Relaxed structures: MgHgSeTe

In MgHgSeTe, one Te atom in 8 was replaced by P, Br or Sb. All runs used one cell of 32 atoms, in which the atoms and the lattice relaxed.

MgHgSeTe (Pmm2), relaxed in r2SCAN:
{"group": "Pmm2", "cell": {"a": 4.478, "b": 4.482, "c": 6.195}, "sites": [["Hg", "1a", 0, 0, 0.0153], ["Mg", "1d", 0.5, 0.5, 0.4764], ["Se", "1c", 0.5, 0, 0.2654], ["Te", "1b", 0, 0.5, 0.7429]]}

P substituting for Te in MgHgSeTe (Pmm2), 1 in 8, relaxed in r2SCAN:
{"group": "Fmm2", "cell": {"a": 17.622, "b": 17.749, "c": 12.463}, "sites": [["Hg", "8d", 0.1053, 0, 0.6123], ["Hg", "8d", 0.1263, 0, 0.1374], ["Hg", "16e", 0.1248, 0.2485, 0.6373], ["Mg", "8c", 0, 0.1179, 0.3735], ["Mg", "8c", 0, 0.1255, 0.8629], ["Mg", "16e", 0.2483, 0.1235, 0.8633], ["P", "4a", 0, 0, 0.4844], ["Se", "16e", 0.1241, 0.1209, 0.7538], ["Se", "16e", 0.1245, 0.1254, 0.2602], ["Te", "4a", 0, 0, 0.9985], ["Te", "8b", 0.25, 0.25, 0.4964], ["Te", "8c", 0, 0.2492, 0.4971], ["Te", "8d", 0.2478, 0, 0.5]]}

P substituting for Te in MgHgSeTe (Pmm2), 1 in 8, relaxed in PBEsol:
{"group": "Fmm2", "cell": {"a": 17.547, "b": 17.628, "c": 12.364}, "sites": [["Hg", "8c", 0, 0.1063, 0.6367], ["Hg", "8c", 0, 0.1264, 0.1133], ["Hg", "16e", 0.2488, 0.1248, 0.6138], ["Mg", "8d", 0.1174, 0, 0.8773], ["Mg", "8d", 0.1254, 0, 0.3881], ["Mg", "16e", 0.1234, 0.2483, 0.3868], ["P", "4a", 0, 0, 0.7623], ["Se", "16e", 0.1207, 0.1241, 0.4973], ["Se", "16e", 0.1255, 0.1244, 0.9904], ["Te", "4a", 0, 0, 0.2498], ["Te", "8b", 0.25, 0.25, 0.2521], ["Te", "8c", 0, 0.2474, 0.7481], ["Te", "8d", 0.2491, 0, 0.7516]]}

Br substituting for Te in MgHgSeTe (Pmm2), 1 in 8, relaxed in r2SCAN:
{"group": "Fmm2", "cell": {"a": 17.727, "b": 18.161, "c": 12.459}, "sites": [["Br", "4a", 0, 0, 0.4794], ["Hg", "8d", 0.128, 0, 0.1245], ["Hg", "8d", 0.1461, 0, 0.6665], ["Hg", "16e", 0.1235, 0.245, 0.133], ["Mg", "8c", 0, 0.1178, 0.3618], ["Mg", "8c", 0, 0.1284, 0.8666], ["Mg", "16e", 0.248, 0.1277, 0.3637], ["Se", "16e", 0.1243, 0.1214, 0.2538], ["Se", "16e", 0.1254, 0.1307, 0.7584], ["Te", "4a", 0, 0, 0.9903], ["Te", "8b", 0.25, 0.25, 0.4966], ["Te", "8c", 0, 0.2438, 0.492], ["Te", "8d", 0.2445, 0, 0.4893]]}

Br substituting for Te in MgHgSeTe (Pmm2), 1 in 8, relaxed in PBEsol:
{"group": "Fmm2", "cell": {"a": 17.674, "b": 18.019, "c": 12.352}, "sites": [["Br", "4a", 0, 0, 0.4845], ["Hg", "8d", 0.1278, 0, 0.1252], ["Hg", "8d", 0.1454, 0, 0.6644], ["Hg", "16e", 0.1234, 0.2453, 0.1331], ["Mg", "8c", 0, 0.1174, 0.3627], ["Mg", "8c", 0, 0.1281, 0.8666], ["Mg", "16e", 0.2481, 0.1278, 0.363], ["Se", "16e", 0.1241, 0.1215, 0.2529], ["Se", "16e", 0.1252, 0.1305, 0.7569], ["Te", "4a", 0, 0, 0.9919], ["Te", "8b", 0.25, 0.25, 0.4979], ["Te", "8c", 0, 0.2439, 0.493], ["Te", "8d", 0.2452, 0, 0.4899]]}

Sb substituting for Te in MgHgSeTe (Pmm2), 1 in 8, relaxed in r2SCAN:
{"group": "Fmm2", "cell": {"a": 17.807, "b": 17.822, "c": 12.544}, "sites": [["Hg", "8d", 0.1109, 0, 0.6297], ["Hg", "8d", 0.127, 0, 0.1322], ["Hg", "16e", 0.1266, 0.2464, 0.634], ["Mg", "8c", 0, 0.126, 0.8657], ["Mg", "8c", 0, 0.1291, 0.3567], ["Mg", "16e", 0.2498, 0.1236, 0.3651], ["Sb", "4a", 0, 0, 0.4834], ["Se", "16e", 0.1249, 0.1237, 0.7602], ["Se", "16e", 0.1264, 0.1262, 0.2551], ["Te", "4a", 0, 0, 0.9987], ["Te", "8b", 0.25, 0.25, 0.4957], ["Te", "8c", 0, 0.249, 0.4997], ["Te", "8d", 0.2463, 0, 0.5003]]}

Sb substituting for Te in MgHgSeTe (Pmm2), 1 in 8, relaxed in PBEsol:
{"group": "Fmm2", "cell": {"a": 17.652, "b": 17.752, "c": 12.459}, "sites": [["Hg", "8c", 0, 0.1118, 0.6197], ["Hg", "8c", 0, 0.1268, 0.1181], ["Hg", "16e", 0.2469, 0.1266, 0.616], ["Mg", "8d", 0.1261, 0, 0.3849], ["Mg", "8d", 0.1289, 0, 0.8936], ["Mg", "16e", 0.1235, 0.2498, 0.8849], ["Sb", "4a", 0, 0, 0.7653], ["Se", "16e", 0.1237, 0.125, 0.4911], ["Se", "16e", 0.126, 0.1264, 0.9959], ["Te", "4a", 0, 0, 0.2505], ["Te", "8b", 0.25, 0.25, 0.2532], ["Te", "8c", 0, 0.246, 0.748], ["Te", "8d", 0.2488, 0, 0.7489]]}
